Relaxed structures: InSbS3

In InSbS3, every Sb atom was replaced by P, As or Bi. Each began in the structure of InSbS3, and the atoms and the lattice relaxed within its symmetry.

InSbS3 (C2/m), relaxed in LDA (SIESTA):
{"group": "C2/m", "cell": {"a": 18.21, "b": 3.925, "c": 6.45, "beta": 94.22}, "sites": [["In", "4i", 0.111, 0, 0.0606], ["S", "4i", 0.0141, 0, 0.7524], ["S", "4i", 0.1762, 0.5, 0.8978], ["S", "4i", 0.1798, 0, 0.4174], ["Sb", "4i", 0.0952, 0.5, 0.5551]]}

InPS3 (C2/m), unstable to distortion according to a learned potential, relaxed in rVV10 (our DFT code):
{"group": "C2/m", "cell": {"a": 19.028, "b": 3.798, "c": 6.239, "beta": 93.83}, "sites": [["In", "4i", 0.1017, 0, 0.0846], ["P", "4i", 0.1055, 0.5, 0.5939], ["S", "4i", 0.0219, 0, 0.7406], ["S", "4i", 0.1723, 0.5, 0.8953], ["S", "4i", 0.1725, 0, 0.4492]]}

InPS3 (C2/m), unstable to distortion according to a learned potential, relaxed in HSE06+D3(BJ) (our DFT code):
{"group": "C2/m", "cell": {"a": 18.417, "b": 3.657, "c": 6.074, "beta": 93.71}, "sites": [["In", "4i", 0.1022, 0, 0.0858], ["P", "4i", 0.1016, 0.5, 0.5883], ["S", "4i", 0.0219, 0, 0.741], ["S", "4i", 0.1709, 0, 0.4532], ["S", "4i", 0.1713, 0.5, 0.8895]]}

InAsS3 (C2/m), unstable to distortion according to a learned potential, relaxed in rVV10 (our DFT code):
{"group": "C2/m", "cell": {"a": 18.992, "b": 3.882, "c": 6.4, "beta": 93.54}, "sites": [["As", "4i", 0.1018, 0.5, 0.5834], ["In", "4i", 0.1044, 0, 0.0744], ["S", "4i", 0.0191, 0, 0.7463], ["S", "4i", 0.1729, 0.5, 0.8985], ["S", "4i", 0.1732, 0, 0.433]]}

InAsS3 (C2/m), unstable to distortion according to a learned potential, relaxed in HSE06+D3(BJ) (our DFT code):
{"group": "C2/m", "cell": {"a": 18.431, "b": 3.749, "c": 6.221, "beta": 93.77}, "sites": [["As", "4i", 0.0985, 0.5, 0.5783], ["In", "4i", 0.1047, 0, 0.075], ["S", "4i", 0.0184, 0, 0.7466], ["S", "4i", 0.1718, 0.5, 0.8925], ["S", "4i", 0.172, 0, 0.4378]]}

InBiS3 (C2/m), unstable to distortion according to a learned potential, relaxed in rVV10 (our DFT code):
{"group": "C2/m", "cell": {"a": 18.946, "b": 4.071, "c": 6.768, "beta": 93.34}, "sites": [["Bi", "4i", 0.0996, 0.5, 0.5578], ["In", "4i", 0.1065, 0, 0.0569], ["S", "4i", 0.0121, 0, 0.7541], ["S", "4i", 0.1717, 0.5, 0.9117], ["S", "4i", 0.178, 0, 0.3998]]}

InBiS3 (C2/m), unstable to distortion according to a learned potential, relaxed in HSE06+D3(BJ) (our DFT code):
{"group": "C2/m", "cell": {"a": 18.446, "b": 3.943, "c": 6.584, "beta": 93.45}, "sites": [["Bi", "4i", 0.0975, 0.5, 0.552], ["In", "4i", 0.1063, 0, 0.0547], ["S", "4i", 0.0102, 0, 0.7539], ["S", "4i", 0.1707, 0.5, 0.9064], ["S", "4i", 0.1776, 0, 0.4015]]}

InBiS3 (C2/m), unstable to distortion according to a learned potential, relaxed in LDA (SIESTA):
{"group": "C2/m", "cell": {"a": 18.22, "b": 3.95, "c": 6.619, "beta": 93.99}, "sites": [["Bi", "4i", 0.0973, 0.5, 0.546], ["In", "4i", 0.1096, 0, 0.051], ["S", "4i", 0.0097, 0, 0.751], ["S", "4i", 0.1758, 0.5, 0.9044], ["S", "4i", 0.1821, 0, 0.3981]]}

InAsS3 (C2/m), held on the lattice of InSbS3, relaxed in r2SCAN+D3(BJ) (our DFT code):
{"group": "C2/m", "cell": {"a": 18.931, "b": 3.984, "c": 6.464, "beta": 93.3}, "sites": [["As", "4i", 0.0981, 0.5, 0.5948], ["In", "4i", 0.1021, 0, 0.0829], ["S", "4i", 0.0203, 0, 0.7527], ["S", "4i", 0.1655, 0.5, 0.9067], ["S", "4i", 0.1665, 0, 0.4419]]}

InAsS3 (C2/m), held on the lattice of InSbS3, relaxed in rVV10 (our DFT code):
{"group": "C2/m", "cell": {"a": 19.0, "b": 4.043, "c": 6.603, "beta": 93.66}, "sites": [["As", "4i", 0.1009, 0.5, 0.5976], ["In", "4i", 0.1041, 0, 0.0831], ["S", "4i", 0.0205, 0, 0.7526], ["S", "4i", 0.1696, 0.5, 0.9101], ["S", "4i", 0.1697, 0, 0.4417]]}

InAsS3 (C2/m), held on the lattice of InSbS3, relaxed in HSE06+D3(BJ) (our DFT code):
{"group": "C2/m", "cell": {"a": 18.431, "b": 3.923, "c": 6.405, "beta": 93.7}, "sites": [["As", "4i", 0.0977, 0.5, 0.5911], ["In", "4i", 0.1041, 0, 0.0824], ["S", "4i", 0.0198, 0, 0.7517], ["S", "4i", 0.1681, 0.5, 0.9038], ["S", "4i", 0.1683, 0, 0.4459]]}
